Relaxed structures: MgZn3Se4

One point defect at a time was put into MgZn3Se4: Mg vacancy; Zn vacancy; Se vacancy. The perfect cell has 32 atoms. Its lattice was held, and the atoms relaxed.

MgZn3Se4 (P-43m), relaxed in r2SCAN+rVV10:
{"group": "P-43m", "cell": {"a": 5.714}, "sites": [["Mg", "1a", 0, 0, 0], ["Se", "4e", 0.2563, 0.2563, 0.2563], ["Zn", "3c", 0, 0.5, 0.5]]}

A neutral Mg vacancy in MgZn3Se4 (P-43m), 32-atom cell, spin-polarized, relaxed in r2SCAN:
{"group": "I-43m", "cell": {"a": 11.472}, "sites": [["Mg", "6b", 0, 0, 0.5], ["Se", "8c", 0.1202, 0.1202, 0.1202], ["Se", "24g", 0.1285, 0.3707, 0.3707], ["Zn", "24g", 0.0021, 0.2456, 0.2456]]}

A neutral Mg vacancy in MgZn3Se4 (P-43m), 32-atom cell, spin-polarized, relaxed in PBEsol:
{"group": "I-43m", "cell": {"a": 11.42}, "sites": [["Mg", "6b", 0, 0, 0.5], ["Se", "8c", 0.1173, 0.1173, 0.1173], ["Se", "24g", 0.1292, 0.3699, 0.3699], ["Zn", "24g", 0.0028, 0.2448, 0.2448]]}

A neutral Mg vacancy in MgZn3Se4 (P-43m), 32-atom cell, spin-polarized, relaxed in r2SCAN+rVV10:
{"group": "I-43m", "cell": {"a": 11.427}, "sites": [["Mg", "6b", 0, 0, 0.5], ["Se", "8c", 0.1186, 0.1186, 0.1186], ["Se", "24g", 0.1285, 0.3704, 0.3704], ["Zn", "24g", 0.0022, 0.2451, 0.2451]]}

A neutral Zn vacancy in MgZn3Se4 (P-43m), 32-atom cell, spin-polarized, relaxed in r2SCAN:
{"group": "I-42m", "cell": {"a": 11.472, "c": 11.472}, "sites": [["Mg", "8i", 0.2428, 0.2428, 0.5015], ["Se", "8i", 0.1151, 0.1151, 0.6313], ["Se", "8i", 0.1245, 0.1245, 0.1245], ["Se", "16j", 0.12, 0.3762, 0.3716], ["Zn", "2a", 0, 0, 0], ["Zn", "4c", 0, 0.5, 0], ["Zn", "16j", 0.003, 0.2471, 0.7518]]}

A neutral Zn vacancy in MgZn3Se4 (P-43m), 32-atom cell, spin-polarized, relaxed in PBEsol:
{"group": "I-42m", "cell": {"a": 11.42, "c": 11.42}, "sites": [["Mg", "8i", 0.2414, 0.2414, 0.5025], ["Se", "8i", 0.1111, 0.1111, 0.6296], ["Se", "8i", 0.1245, 0.1245, 0.1246], ["Se", "16j", 0.1197, 0.3763, 0.3709], ["Zn", "2a", 0, 0, 0], ["Zn", "4c", 0, 0.5, 0], ["Zn", "16j", 0.0037, 0.2465, 0.7515]]}

A neutral Zn vacancy in MgZn3Se4 (P-43m), 32-atom cell, spin-polarized, relaxed in r2SCAN+rVV10:
{"group": "I-42m", "cell": {"a": 11.427, "c": 11.427}, "sites": [["Mg", "8i", 0.2419, 0.2419, 0.5017], ["Se", "8i", 0.1131, 0.1131, 0.6301], ["Se", "8i", 0.1249, 0.1249, 0.1241], ["Se", "16j", 0.1201, 0.3762, 0.3713], ["Zn", "2a", 0, 0, 0], ["Zn", "4c", 0, 0.5, 0], ["Zn", "16j", 0.003, 0.2467, 0.7516]]}

A neutral Se vacancy in MgZn3Se4 (P-43m), 32-atom cell, relaxed in r2SCAN:
31
Lattice="5.7362 -5.7362 5.7362 5.7362 5.7362 -5.7362 5.7362 5.7362 5.7362" pbc="T T T"
Zn 5.834 2.907 -2.855
Zn 8.557 5.733 -2.833
Se 4.319 1.498 -1.443
Se 10.009 1.46 -1.443
Se 7.358 4.194 -1.352
Se 10.035 7.138 -1.423
Mg 5.743 5.705 -0.093
Mg 11.466 11.423 -0.001
Mg 11.324 5.49 0.141
Zn 9.134 3.011 0.39
Se 7.302 1.516 1.43
Se 12.889 7.138 1.43
Se 12.908 1.46 1.456
Se 9.98 9.976 1.485
Zn 11.075 3.011 2.331
Zn 5.741 2.802 2.824
Zn 5.682 -2.866 2.869
Zn 8.567 0.006 2.898
Zn 14.298 5.733 2.908
Zn 8.31 6.063 3.155
Se 12.817 4.194 4.107
Se 10.035 1.516 4.163
Se 7.224 4.226 4.241
Se 7.17 -1.494 4.295
Zn 14.32 2.907 5.631
Zn 8.641 2.802 5.724
Mg 11.558 5.705 5.722
Zn 8.596 -2.866 5.783
Se 12.908 1.498 7.146
Se 10.015 -1.455 7.215
Se 9.986 4.281 7.186

A neutral Se vacancy in MgZn3Se4 (P-43m), 32-atom cell, relaxed in PBEsol:
31
Lattice="5.7098 -5.7098 5.7098 5.7098 5.7098 -5.7098 5.7098 5.7098 5.7098" pbc="T T T"
Zn 5.812 2.889 -2.848
Zn 8.524 5.715 -2.814
Se 4.302 1.501 -1.436
Se 9.956 1.464 -1.441
Se 10 7.099 -1.41
Se 7.34 4.162 -1.347
Mg 5.716 5.675 -0.1
Mg 11.414 11.372 -0.002
Mg 11.22 5.4 0.193
Zn 9.082 3.005 0.368
Se 7.282 1.525 1.421
Se 12.822 7.099 1.413
Se 12.853 1.464 1.456
Zn 11.044 3.005 2.331
Zn 5.713 2.787 2.815
Zn 5.664 -2.846 2.858
Zn 8.525 0.012 2.887
Zn 14.226 5.715 2.889
Zn 8.28 6.034 3.132
Se 9.991 1.525 4.13
Se 12.759 4.162 4.072
Se 7.198 4.2 4.215
Se 7.134 -1.476 4.278
Zn 14.26 2.889 5.601
Zn 8.555 -2.846 5.748
Zn 8.598 2.787 5.699
Mg 11.513 5.675 5.697
Se 12.849 1.501 7.11
Se 9.964 -1.451 7.19
Se 15.636 4.218 7.196
Se 9.932 4.259 7.159

A neutral Se vacancy in MgZn3Se4 (P-43m), 32-atom cell, relaxed in r2SCAN+rVV10:
31
Lattice="5.7136 -5.7136 5.7136 5.7136 5.7136 -5.7136 5.7136 5.7136 5.7136" pbc="T T T"
Zn 5.816 2.893 -2.846
Zn 8.524 5.717 -2.821
Se 4.305 1.492 -1.439
Se 9.966 1.46 -1.433
Se 10.003 7.104 -1.413
Se 7.336 4.173 -1.344
Mg 5.72 5.682 -0.096
Mg 11.423 11.377 -0.003
Mg 11.25 5.439 0.17
Zn 9.089 3.017 0.385
Se 7.279 1.515 1.419
Se 12.833 7.104 1.417
Se 12.853 1.46 1.454
Se 9.939 9.936 1.481
Zn 11.035 3.017 2.33
Zn 5.718 2.786 2.814
Zn 5.664 -2.854 2.859
Zn 8.531 0.007 2.889
Zn 14.241 5.717 2.896
Zn 8.292 6.026 3.128
Se 10.001 1.515 4.14
Se 12.764 4.173 4.084
Se 7.199 4.205 4.221
Se 7.137 -1.481 4.283
Zn 14.266 2.893 5.604
Zn 8.606 2.786 5.702
Mg 11.516 5.682 5.7
Zn 8.561 -2.854 5.756
Se 12.859 1.492 7.114
Se 9.975 -1.449 7.189
Se 9.945 4.265 7.158
